Trigonal TlGa3Al2N6 from first principles

This crystal was derived from InGa3Al2P6 (P3m1; itself made from AlP by substitution) by replacing In by Tl, then replacing P by N.

Structure relaxed by r2SCAN in our DFT code. Relaxed separately: the hybrid HSE06 (VASP) and PBEsol (our DFT code).

Computing times, on virtual CPUs of a shared AMD EPYC server
Method | k-points | One run
r2SCAN (our DFT code) | 9×9×2 | 32 s on 1 CPU
PBEsol (our DFT code) | 9×9×2 | 24 s on 1 CPU
HLE17 (VASP) | 9×9×2 | not given
r2SCAN+rVV10 (VASP) | 9×9×2 | not given
HISS (our DFT code) | 5×5×1 | 62 s on 1 CPU
HSE06 (VASP) | 5×5×1 | not given
One run is the wall time to compute the 12-atom cell from scratch, at fixed geometry with those k-points, plus any analysis of its bands, orbitals and charges, which differs between methods. Semilocal runs correct the energies, forces and stresses of HISS (our DFT code) and HSE06 (VASP) for a coarse k-mesh, and a single run's time leaves them out.

Spin-orbit coupling is left out of the properties listed below, though the crystal holds Tl. The HSE06 k-mesh is coarse, which can put its gap about 0.1 eV off.

The crystal is trigonal (P3m1). Its primitive cell in extended XYZ format, in Å:
12
Lattice="3.2177 0 0 -1.6088 2.7866 0 0 0 15.9618" pbc="T T T"
Al 1.609 0.929 15.682
Al 0 0 13.224
N 1.609 0.929 1.581
N 0 0 4.925
N 1.609 0.929 7.486
N 0 0 10.065
N 1.609 0.929 12.653
N 0 0 15.106
Ga 1.609 0.929 5.534
Ga 0 0 8.118
Ga 1.609 0.929 10.702
Tl 0 0 2.666

Al has 4 N at 1.86 to 1.95 Å; Tl has 4 N at 2.15 to 2.26 Å; Ga has 4 N at 1.95 to 1.96 Å.

Property | r2SCAN | HSE06 | PBEsol
Band gap (eV) | 0.32 | 1.14 | 0.07
Formation energy (eV/atom) | −0.637 | −0.568 | −0.564
Volume per atom (Å³) | 11.93 | 11.88 | 11.92
Bulk modulus (GPa) | n/a | n/a | 173
Harmonic-mean electron mass (m_e) | 0.177 | 0.255 | n/a
Harmonic-mean hole mass (m_e) | 0.54 | 0.75 | n/a

In r2SCAN the gap is direct; the valence edge is mainly N p. The hybrid HISS in our DFT code disagrees on the band gap, giving 1.85 eV.

At 0 K, r2SCAN finds no imaginary vibration at the zone centre.